Relaxed structures: Pt9CdIn2

In Pt9CdIn2, every Pt atom was replaced by Mg, Ni or Au. Each began in the structure of Pt9CdIn2, and the atoms and the lattice relaxed within its symmetry.

Pt9CdIn2 (P-3m1), relaxed in HISS:
{"group": "P-3m1", "cell": {"a": 5.648, "c": 6.892}, "sites": [["Cd", "1a", 0, 0, 0], ["In", "2d", "1/3", "2/3", 0.6702], ["Pt", "3e", 0, 0.5, 0], ["Pt", "6i", 0.1673, 0.3347, 0.3352]]}

Mg9CdIn2 (P-3m1), relaxed in PBEsol:
{"group": "P-3m1", "cell": {"a": 6.244, "c": 7.777}, "sites": [["Cd", "1a", 0, 0, 0], ["In", "2d", "1/3", "2/3", 0.664], ["Mg", "3e", 0, 0.5, 0], ["Mg", "6i", 0.1658, 0.3317, 0.331]]}

Mg9CdIn2 (P-3m1), relaxed in HISS:
{"group": "P-3m1", "cell": {"a": 6.291, "c": 7.85}, "sites": [["Cd", "1a", 0, 0, 0], ["In", "2d", "1/3", "2/3", 0.6639], ["Mg", "3e", 0, 0.5, 0], ["Mg", "6i", 0.166, 0.332, 0.3315]]}

Ni9CdIn2 (P-3m1), spin-polarized, relaxed in PBEsol:
{"group": "P-3m1", "cell": {"a": 5.203, "c": 6.372}, "sites": [["Cd", "1a", 0, 0, 0], ["In", "2d", "1/3", "2/3", 0.6678], ["Ni", "3e", 0, 0.5, 0], ["Ni", "6i", 0.1667, 0.3334, 0.334]]}

Au9CdIn2 (P-3m1), relaxed in PBEsol:
{"group": "P-3m1", "cell": {"a": 5.875, "c": 7.137}, "sites": [["Au", "3e", 0, 0.5, 0], ["Au", "6i", 0.1665, 0.3329, 0.3327], ["Cd", "1a", 0, 0, 0], ["In", "2d", "1/3", "2/3", 0.6676]]}

Au9CdIn2 (P-3m1), relaxed in HSE06:
{"group": "P-3m1", "cell": {"a": 5.932, "c": 7.218}, "sites": [["Au", "3e", 0, 0.5, 0], ["Au", "6i", 0.1667, 0.3334, 0.3334], ["Cd", "1a", 0, 0, 0], ["In", "2d", "1/3", "2/3", 0.669]]}

Au9CdIn2 (P-3m1), relaxed in HISS:
{"group": "P-3m1", "cell": {"a": 5.919, "c": 7.2}, "sites": [["Au", "3e", 0, 0.5, 0], ["Au", "6i", 0.1668, 0.3335, 0.3336], ["Cd", "1a", 0, 0, 0], ["In", "2d", "1/3", "2/3", 0.6694]]}

Ni9CdIn2 (P-3m1), held on the lattice of Pt9CdIn2, spin-polarized, relaxed in r2SCAN:
{"group": "P-3m1", "cell": {"a": 5.675, "c": 6.941}, "sites": [["Cd", "1a", 0, 0, 0], ["In", "2d", "1/3", "2/3", 0.6738], ["Ni", "3e", 0, 0.5, 0], ["Ni", "6i", 0.1647, 0.3294, 0.3446]]}

Ni9CdIn2 (P-3m1), held on the lattice of Pt9CdIn2, spin-polarized, relaxed in PBEsol:
{"group": "P-3m1", "cell": {"a": 5.642, "c": 6.902}, "sites": [["Cd", "1a", 0, 0, 0], ["In", "2d", "1/3", "2/3", 0.6725], ["Ni", "3e", 0, 0.5, 0], ["Ni", "6i", 0.1661, 0.3322, 0.3417]]}

Ni9CdIn2 (P-3m1), held on the lattice of Pt9CdIn2, spin-polarized, relaxed in HISS (doubtful):
{"group": "P-3m1", "cell": {"a": 5.648, "c": 6.892}, "sites": [["Cd", "1a", 0, 0, 0], ["In", "2d", "1/3", "2/3", 0.6705], ["Ni", "3e", 0, 0.5, 0], ["Ni", "6i", 0.1671, 0.3343, 0.3356]]}
